Computed properties of Pd6MoSi6 (P6/mmm)

Pd6MoSi6 was built from Co6MoSi6 (P6/mmm; itself made from TiCo6Ge6 by substitution) by replacing Co by Pd.

The geometry is from PBE (VASP, 450 eV cutoff) under symmetry constraints. Values from the machine-learned potential PET-OMat-S, r2SCAN+rVV10 (our DFT code) and PBEsol (our DFT code) follow a separate relaxation.

Computing times, on virtual CPUs of a shared Intel Xeon (Granite Rapids) server
Method | k-points | One run
PBE (VASP) | 8×8×4 | not given
PBEsol (our DFT code) | 8×8×4 | 17 s on 1 CPU
r2SCAN+rVV10 (our DFT code) | 8×8×4 | 42 s on 1 CPU
PET-OMat-S | n/a | under 1 s on 1 CPU
One run is the wall time to compute the 13-atom cell from scratch, at fixed geometry with those k-points, plus any analysis of its bands, orbitals and charges, which differs between methods.

A machine-learned potential finds that this structure, once disturbed, distorts and gains at least 146 meV per atom. The density of states is a broadened average over interpolated bands, and can be 20% or more from the value at the Fermi level itself.

The crystal is hexagonal (P6/mmm). Its primitive cell in extended XYZ format, in Å:
13
Lattice="5.4043 0 0 -2.7022 4.6803 0 0 0 7.7184" pbc="T T T"
Si 2.702 1.56 0
Si 0 3.12 0
Si 2.702 1.56 3.859
Si 0 3.12 3.859
Si 0 0 5.121
Si 0 0 2.597
Pd 1.351 2.34 5.789
Pd 2.702 0 5.789
Pd -1.351 2.34 5.789
Pd 1.351 2.34 1.929
Pd 2.702 0 1.929
Pd -1.351 2.34 1.929
Mo 0 0 0

Formation energy (eV/atom): PBE gives −0.255, PET-OMat-S gives −0.259, r2SCAN+rVV10 gives −0.233, PBEsol gives −0.344
Volume per atom (Å³): PBE gives 15.02, PET-OMat-S gives 15.12, r2SCAN+rVV10 gives 14.59, PBEsol gives 14.49
Density of states within 0.4 eV of E_F (states/eV per atom): PBE gives 0.44, r2SCAN+rVV10 gives 0.38, PBEsol gives 0.41

It has no band gap in PBE, and the states at the Fermi level are mainly Pd d and Mo d.

At 0 K, PET-OMat-S finds it unstable, with imaginary vibration at the zone centre (down to 106i cm⁻¹).